Relaxed structures: CdAsP

Hydrostatic pressure was applied to CdAsP. The atoms and the lattice relaxed at each pressure.

CdAsP (C2), relaxed in r2SCAN (VASP):
{"group": "C2", "cell": {"a": 7.379, "b": 5.695, "c": 6.426, "beta": 107.1}, "sites": [["As", "4c", 0.0978, 0.5814, 0.852], ["Cd", "4c", 0.2319, 0.1308, 0.5002], ["P", "4c", 0.0925, 0.1753, 0.8784]]}

CdAsP (C2), relaxed in PBEsol (VASP):
{"group": "C2", "cell": {"a": 7.299, "b": 5.569, "c": 6.35, "beta": 107.14}, "sites": [["As", "4c", 0.0948, 0.5878, 0.8485], ["Cd", "4c", 0.2272, 0.1323, 0.5006], ["P", "4c", 0.0922, 0.1675, 0.8755]]}

CdAsP (C2), relaxed in SCAN+rVV10 (VASP):
{"group": "C2", "cell": {"a": 7.338, "b": 5.628, "c": 6.386, "beta": 107.2}, "sites": [["As", "4c", 0.0958, 0.582, 0.8506], ["Cd", "4c", 0.2298, 0.1347, 0.4949], ["P", "4c", 0.0927, 0.1709, 0.879]]}

CdAsP (C2), at 0.5 GPa, relaxed in r2SCAN (VASP):
{"group": "C2", "cell": {"a": 7.382, "b": 5.671, "c": 6.384, "beta": 107.23}, "sites": [["As", "4c", 0.0978, 0.5819, 0.8512], ["Cd", "4c", 0.2317, 0.1312, 0.501], ["P", "4c", 0.0927, 0.1745, 0.877]]}

CdAsP (C2), at 0.5 GPa, relaxed in PBEsol (VASP):
{"group": "C2", "cell": {"a": 7.286, "b": 5.546, "c": 6.328, "beta": 107.18}, "sites": [["As", "4c", 0.0943, 0.5888, 0.8477], ["Cd", "4c", 0.2267, 0.1319, 0.5008], ["P", "4c", 0.0921, 0.1669, 0.8751]]}

CdAsP (C2), at 0.5 GPa, relaxed in SCAN+rVV10 (VASP):
{"group": "C2", "cell": {"a": 7.327, "b": 5.611, "c": 6.362, "beta": 107.24}, "sites": [["As", "4c", 0.0956, 0.5824, 0.8501], ["Cd", "4c", 0.2297, 0.1348, 0.4945], ["P", "4c", 0.0928, 0.1703, 0.8783]]}

CdAsP (C2), at 1 GPa, relaxed in r2SCAN (VASP):
{"group": "C2", "cell": {"a": 7.379, "b": 5.649, "c": 6.351, "beta": 107.3}, "sites": [["As", "4c", 0.0977, 0.5828, 0.8505], ["Cd", "4c", 0.2313, 0.1308, 0.5014], ["P", "4c", 0.0928, 0.174, 0.876]]}

CdAsP (C2), at 1 GPa, relaxed in PBEsol (VASP):
{"group": "C2", "cell": {"a": 7.273, "b": 5.524, "c": 6.308, "beta": 107.21}, "sites": [["As", "4c", 0.0939, 0.59, 0.847], ["Cd", "4c", 0.2261, 0.1312, 0.5007], ["P", "4c", 0.0921, 0.1665, 0.8748]]}

CdAsP (C2), at 1 GPa, relaxed in SCAN+rVV10 (VASP):
{"group": "C2", "cell": {"a": 7.326, "b": 5.587, "c": 6.32, "beta": 107.14}, "sites": [["As", "4c", 0.0972, 0.5831, 0.8495], ["Cd", "4c", 0.2305, 0.1347, 0.5053], ["P", "4c", 0.0928, 0.1697, 0.8768]]}

CdAsP (C2), at 1.5 GPa, relaxed in r2SCAN (VASP):
{"group": "C2", "cell": {"a": 7.368, "b": 5.625, "c": 6.326, "beta": 107.36}, "sites": [["As", "4c", 0.0973, 0.5836, 0.8496], ["Cd", "4c", 0.2307, 0.1305, 0.5014], ["P", "4c", 0.0929, 0.1735, 0.8754]]}

CdAsP (C2), at 1.5 GPa, relaxed in PBEsol (VASP):
{"group": "C2", "cell": {"a": 7.261, "b": 5.503, "c": 6.289, "beta": 107.25}, "sites": [["As", "4c", 0.0934, 0.5911, 0.8463], ["Cd", "4c", 0.2256, 0.1304, 0.5007], ["P", "4c", 0.0921, 0.1661, 0.8746]]}

CdAsP (C2), at 1.5 GPa, relaxed in SCAN+rVV10 (VASP):
{"group": "C2", "cell": {"a": 7.322, "b": 5.568, "c": 6.291, "beta": 107.24}, "sites": [["As", "4c", 0.0969, 0.5841, 0.8489], ["Cd", "4c", 0.2301, 0.134, 0.5052], ["P", "4c", 0.0924, 0.1694, 0.8759]]}

CdAsP (C2), at 2 GPa, relaxed in r2SCAN (VASP):
{"group": "C2", "cell": {"a": 7.367, "b": 5.607, "c": 6.298, "beta": 107.44}, "sites": [["As", "4c", 0.0972, 0.5844, 0.8491], ["Cd", "4c", 0.2307, 0.1301, 0.502], ["P", "4c", 0.0929, 0.1731, 0.8746]]}

CdAsP (C2), at 2 GPa, relaxed in PBEsol (VASP):
{"group": "C2", "cell": {"a": 7.247, "b": 5.484, "c": 6.272, "beta": 107.27}, "sites": [["As", "4c", 0.093, 0.5922, 0.8456], ["Cd", "4c", 0.225, 0.1296, 0.5007], ["P", "4c", 0.0921, 0.1658, 0.8744]]}

CdAsP (C2), at 2 GPa, relaxed in SCAN+rVV10 (VASP):
{"group": "C2", "cell": {"a": 7.322, "b": 5.552, "c": 6.258, "beta": 107.34}, "sites": [["As", "4c", 0.0965, 0.5847, 0.8485], ["Cd", "4c", 0.2304, 0.1337, 0.5019], ["P", "4c", 0.0927, 0.1692, 0.8742]]}
